Relaxed structures: SnGeSiN4

In SnGeSiN4, one Ge atom in 4 was replaced by Al, Ga or Sb. All runs used one cell of 28 atoms, in which the atoms and the lattice relaxed.

SnGeSiN4 (Imma), relaxed in r2SCAN (VASP):
{"group": "Imma", "cell": {"a": 5.878, "b": 5.931, "c": 8.359}, "sites": [["Ge", "4a", 0, 0, 0], ["N", "8h", 0, 0.037, 0.76], ["N", "8i", 0.224, 0.25, 0.9775], ["Si", "4d", 0.25, 0.25, 0.75], ["Sn", "4e", 0, 0.25, 0.3766]]}

SnGeSiN4 (Imma), relaxed in PBE (VASP):
{"group": "Imma", "cell": {"a": 5.929, "b": 5.985, "c": 8.439}, "sites": [["Ge", "4a", 0, 0, 0], ["N", "8h", 0, 0.0376, 0.7598], ["N", "8i", 0.224, 0.25, 0.9769], ["Si", "4d", 0.25, 0.25, 0.75], ["Sn", "4e", 0, 0.25, 0.3768]]}

Al substituting for Ge in SnGeSiN4 (Imma), 1 in 4, spin-polarized, relaxed in r2SCAN (VASP):
{"group": "P2/m", "cell": {"a": 5.895, "b": 5.894, "c": 8.364, "beta": 90.05}, "sites": [["Al", "1a", 0, 0, 0], ["Ge", "1d", 0.5, 0, 0], ["Ge", "1f", 0, 0.5, 0.5], ["Ge", "1h", 0.5, 0.5, 0.5], ["N", "2m", 0.0384, 0, 0.2404], ["N", "2m", 0.4634, 0, 0.2398], ["N", "2n", 0.0356, 0.5, 0.2601], ["N", "2n", 0.4628, 0.5, 0.2619], ["N", "4o", 0.25, 0.2752, 0.4774], ["N", "4o", 0.2506, 0.2258, 0.0236], ["Si", "4o", 0.2477, 0.2487, 0.2483], ["Sn", "2m", 0.2474, 0, 0.6239], ["Sn", "2n", 0.2525, 0.5, 0.8786]]}

Al substituting for Ge in SnGeSiN4 (Imma), 1 in 4, spin-polarized, relaxed in PBE (VASP):
{"group": "P2/m", "cell": {"a": 5.946, "b": 5.945, "c": 8.44, "beta": 90.06}, "sites": [["Al", "1a", 0, 0, 0], ["Ge", "1d", 0.5, 0, 0], ["Ge", "1f", 0, 0.5, 0.5], ["Ge", "1h", 0.5, 0.5, 0.5], ["N", "2m", 0.0388, 0, 0.2403], ["N", "2m", 0.4625, 0, 0.24], ["N", "2n", 0.0362, 0.5, 0.2598], ["N", "2n", 0.4621, 0.5, 0.2616], ["N", "4o", 0.25, 0.275, 0.4768], ["N", "4o", 0.25, 0.2256, 0.024], ["Si", "4o", 0.2476, 0.2488, 0.2482], ["Sn", "2m", 0.2474, 0, 0.6239], ["Sn", "2n", 0.2525, 0.5, 0.879]]}

Ga substituting for Ge in SnGeSiN4 (Imma), 1 in 4, spin-polarized, relaxed in r2SCAN (VASP):
{"group": "P2/m", "cell": {"a": 5.935, "b": 5.895, "c": 8.378, "beta": 90.15}, "sites": [["Ga", "1a", 0, 0, 0], ["Ge", "1d", 0.5, 0, 0], ["Ge", "1f", 0, 0.5, 0.5], ["Ge", "1h", 0.5, 0.5, 0.5], ["N", "2m", 0.0434, 0, 0.753], ["N", "2m", 0.4657, 0, 0.7594], ["N", "2n", 0.0373, 0.5, 0.7401], ["N", "2n", 0.4647, 0.5, 0.7376], ["N", "4o", 0.2502, 0.2766, 0.522], ["N", "4o", 0.2572, 0.228, 0.9747], ["Si", "4o", 0.2515, 0.2497, 0.75], ["Sn", "2m", 0.2486, 0, 0.3771], ["Sn", "2n", 0.2505, 0.5, 0.1227]]}

Ga substituting for Ge in SnGeSiN4 (Imma), 1 in 4, spin-polarized, relaxed in PBE (VASP):
{"group": "P2/m", "cell": {"a": 5.982, "b": 5.945, "c": 8.465, "beta": 90.15}, "sites": [["Ga", "1a", 0, 0, 0], ["Ge", "1d", 0.5, 0, 0], ["Ge", "1f", 0, 0.5, 0.5], ["Ge", "1h", 0.5, 0.5, 0.5], ["N", "2m", 0.0438, 0, 0.753], ["N", "2m", 0.4652, 0, 0.7594], ["N", "2n", 0.0378, 0.5, 0.7402], ["N", "2n", 0.4638, 0.5, 0.7378], ["N", "4o", 0.2504, 0.2764, 0.5227], ["N", "4o", 0.257, 0.2281, 0.9741], ["Si", "4o", 0.2511, 0.2493, 0.7496], ["Sn", "2m", 0.2482, 0, 0.3773], ["Sn", "2n", 0.2508, 0.5, 0.1225]]}

Sb substituting for Ge in SnGeSiN4 (Imma), 1 in 4, relaxed in r2SCAN (VASP):
{"group": "P2/m", "cell": {"a": 6.073, "b": 5.888, "c": 8.415, "beta": 90.32}, "sites": [["Ge", "1d", 0.5, 0, 0], ["Ge", "1f", 0, 0.5, 0.5], ["Ge", "1h", 0.5, 0.5, 0.5], ["N", "2m", 0.0461, 0, 0.7521], ["N", "2m", 0.4596, 0, 0.7604], ["N", "2n", 0.0441, 0.5, 0.7391], ["N", "2n", 0.4594, 0.5, 0.7373], ["N", "4o", 0.251, 0.2765, 0.5204], ["N", "4o", 0.259, 0.2315, 0.9772], ["Sb", "1a", 0, 0, 0], ["Si", "4o", 0.2552, 0.2526, 0.7451], ["Sn", "2m", 0.2519, 0, 0.3743], ["Sn", "2n", 0.2508, 0.5, 0.1333]]}

Sb substituting for Ge in SnGeSiN4 (Imma), 1 in 4, relaxed in PBE (VASP):
{"group": "P2/m", "cell": {"a": 6.13, "b": 5.942, "c": 8.497, "beta": 90.34}, "sites": [["Ge", "1d", 0.5, 0, 0], ["Ge", "1f", 0, 0.5, 0.5], ["Ge", "1h", 0.5, 0.5, 0.5], ["N", "2m", 0.0464, 0, 0.7521], ["N", "2m", 0.4586, 0, 0.7604], ["N", "2n", 0.0452, 0.5, 0.739], ["N", "2n", 0.4588, 0.5, 0.7376], ["N", "4o", 0.251, 0.2765, 0.5211], ["N", "4o", 0.2589, 0.2316, 0.9765], ["Sb", "1a", 0, 0, 0], ["Si", "4o", 0.2551, 0.2526, 0.7452], ["Sn", "2m", 0.2524, 0, 0.3746], ["Sn", "2n", 0.2503, 0.5, 0.1332]]}
